Relaxed structures: CsBr

Superlattices of CsBr and RbBr were built with (001) interfaces. Each has n planes of Cs and then n of Rb, and n was varied. Each stands free: its atoms and lattice relaxed, so the two kinds of layer share one in-plane lattice. The two pure crystals are given unstrained, in the same structure.

CsBr (Pm-3m), relaxed in r2SCAN+SOC (our DFT code):
{"group": "Pm-3m", "cell": {"a": 4.324}, "sites": [["Br", "1b", 0.5, 0.5, 0.5], ["Cs", "1a", 0, 0, 0]]}

CsRbBr2 (P4/mmm), 1 + 1 superlattice, relaxed in r2SCAN (our DFT code):
{"group": "P4/mmm", "cell": {"a": 4.223, "c": 8.476}, "sites": [["Br", "2h", 0.5, 0.5, 0.2394], ["Cs", "1b", 0, 0, 0.5], ["Rb", "1a", 0, 0, 0]]}

CsRbBr2 (P4/mmm), 1 + 1 superlattice, relaxed in PBE (our DFT code):
{"group": "P4/mmm", "cell": {"a": 4.291, "c": 8.603}, "sites": [["Br", "2h", 0.5, 0.5, 0.2406], ["Cs", "1b", 0, 0, 0.5], ["Rb", "1a", 0, 0, 0]]}

CsRbBr2 (P4/mmm), 1 + 1 superlattice, relaxed in PBEsol (Quantum ESPRESSO):
{"group": "P4/mmm", "cell": {"a": 4.142, "c": 8.311}, "sites": [["Br", "2h", 0.5, 0.5, 0.2404], ["Cs", "1b", 0, 0, 0.5], ["Rb", "1a", 0, 0, 0]]}

CsRbBr2 (P4/mmm), 1 + 1 superlattice, relaxed in r2SCAN+SOC (our DFT code):
{"group": "P4/mmm", "cell": {"a": 4.223, "c": 8.476}, "sites": [["Br", "2h", 0.5, 0.5, 0.2395], ["Cs", "1b", 0, 0, 0.5], ["Rb", "1a", 0, 0, 0]]}

CsRbBr2 (P4/mmm), 2 + 2 superlattice, relaxed in r2SCAN (our DFT code):
{"group": "P4/mmm", "cell": {"a": 4.223, "c": 16.954}, "sites": [["Br", "1c", 0.5, 0.5, 0], ["Br", "1d", 0.5, 0.5, 0.5], ["Br", "2h", 0.5, 0.5, 0.2405], ["Cs", "2g", 0, 0, 0.3708], ["Rb", "2g", 0, 0, 0.1209]]}

CsRbBr2 (P4/mmm), 2 + 2 superlattice, relaxed in PBE (our DFT code):
{"group": "P4/mmm", "cell": {"a": 4.292, "c": 17.209}, "sites": [["Br", "1c", 0.5, 0.5, 0], ["Br", "1d", 0.5, 0.5, 0.5], ["Br", "2h", 0.5, 0.5, 0.2416], ["Cs", "2g", 0, 0, 0.3712], ["Rb", "2g", 0, 0, 0.1213]]}

CsRbBr2 (P4/mmm), 3 + 3 superlattice, relaxed in r2SCAN (our DFT code):
{"group": "P4/mmm", "cell": {"a": 4.223, "c": 25.433}, "sites": [["Br", "2h", 0.5, 0.5, 0.0805], ["Br", "2h", 0.5, 0.5, 0.2409], ["Br", "2h", 0.5, 0.5, 0.4139], ["Cs", "1b", 0, 0, 0.5], ["Cs", "2g", 0, 0, 0.3277], ["Rb", "1a", 0, 0, 0], ["Rb", "2g", 0, 0, 0.1611]]}

CsRbBr2 (P4/mmm), 3 + 3 superlattice, relaxed in PBE (our DFT code):
{"group": "P4/mmm", "cell": {"a": 4.292, "c": 25.815}, "sites": [["Br", "2h", 0.5, 0.5, 0.0809], ["Br", "2h", 0.5, 0.5, 0.2419], ["Br", "2h", 0.5, 0.5, 0.4142], ["Cs", "1b", 0, 0, 0.5], ["Cs", "2g", 0, 0, 0.3283], ["Rb", "1a", 0, 0, 0], ["Rb", "2g", 0, 0, 0.1617]]}

CsRbBr2 (P4/mmm), 4 + 4 superlattice, relaxed in r2SCAN (our DFT code):
{"group": "P4/mmm", "cell": {"a": 4.224, "c": 33.912}, "sites": [["Br", "1c", 0.5, 0.5, 0], ["Br", "1d", 0.5, 0.5, 0.5], ["Br", "2h", 0.5, 0.5, 0.1209], ["Br", "2h", 0.5, 0.5, 0.2411], ["Br", "2h", 0.5, 0.5, 0.3708], ["Cs", "2g", 0, 0, 0.3063], ["Cs", "2g", 0, 0, 0.4354], ["Rb", "2g", 0, 0, 0.0604], ["Rb", "2g", 0, 0, 0.1813]]}

CsRbBr2 (P4/mmm), 4 + 4 superlattice, relaxed in PBE (our DFT code):
{"group": "P4/mmm", "cell": {"a": 4.292, "c": 34.42}, "sites": [["Br", "1c", 0.5, 0.5, 0], ["Br", "1d", 0.5, 0.5, 0.5], ["Br", "2h", 0.5, 0.5, 0.1213], ["Br", "2h", 0.5, 0.5, 0.242], ["Br", "2h", 0.5, 0.5, 0.3713], ["Cs", "2g", 0, 0, 0.3069], ["Cs", "2g", 0, 0, 0.4356], ["Rb", "2g", 0, 0, 0.0606], ["Rb", "2g", 0, 0, 0.1819]]}

RbBr (Pm-3m), relaxed in r2SCAN (our DFT code):
{"group": "Pm-3m", "cell": {"a": 4.128}, "sites": [["Br", "1b", 0.5, 0.5, 0.5], ["Rb", "1a", 0, 0, 0]]}

RbBr (Pm-3m), relaxed in PBEsol (Quantum ESPRESSO):
{"group": "Pm-3m", "cell": {"a": 4.056}, "sites": [["Br", "1b", 0.5, 0.5, 0.5], ["Rb", "1a", 0, 0, 0]]}

RbBr (Pm-3m), relaxed in r2SCAN+SOC (our DFT code):
{"group": "Pm-3m", "cell": {"a": 4.128}, "sites": [["Br", "1b", 0.5, 0.5, 0.5], ["Rb", "1a", 0, 0, 0]]}
